Computed properties of KBiRu2O6 (P4/mmm)

The starting structure is that of SrRuO3 (Pm-3m), with Sr replaced by equal parts of K and Bi in one ordered arrangement.

r2SCAN: meta-GGA DFT (VASP), gave the structure
PBE: plane-wave DFT (Quantum ESPRESSO), relaxed for itself
MACE-MPA-0: machine-learned potential, relaxed for itself

Computing times, on virtual CPUs of a shared server
Method | k-points | One run
r2SCAN (VASP) | 8×8×4 | not given
r2SCAN (GPAW) | 8×8×4 | 3.1 min on 8 CPUs
PBE (Quantum ESPRESSO) | 8×8×4 | not given
r2SCAN+rVV10 (VASP) | 8×8×4 | not given
MACE-MPA-0 | n/a | under 1 s on 1 CPU
One run is the wall time to compute the 10-atom cell from scratch, at fixed geometry with those k-points, plus any analysis of its bands, orbitals and charges, which differs between methods.

A machine-learned potential finds that this structure, once disturbed, distorts and gains at least 29 meV per atom. The density of states is a broadened average over interpolated bands, and can be 20% or more from the value at the Fermi level itself.

{"space_group": "P4/mmm (No. 123)", "abc_angstrom": [4.004, 4.004, 7.532], "angles": [90, 90, 90], "sites": [["O", "1a", 0, 0, 0], ["O", "4i", 0, 0.5, 0.2159], ["O", "1b", 0, 0, 0.5], ["K", "1d", 0.5, 0.5, 0.5], ["Ru", "2g", 0, 0, 0.2542], ["Bi", "1c", 0.5, 0.5, 0]]}

Method | Formation energy (eV/atom) | Volume per atom (Å³) | Bulk modulus (GPa) | Density of states at E_F (states/eV per atom)
r2SCAN | −1.250 | 12.08 | n/a | 0.44
PBE | −1.060 | 12.35 | n/a | 0.52
MACE-MPA-0 | −1.207 | 12.63 | 160 | n/a

It has no band gap in r2SCAN, and the states at the Fermi level are mainly Ru d and O p.

At 0 K, MACE-MPA-0 finds it unstable, with imaginary vibration at the zone centre (down to 113i cm⁻¹).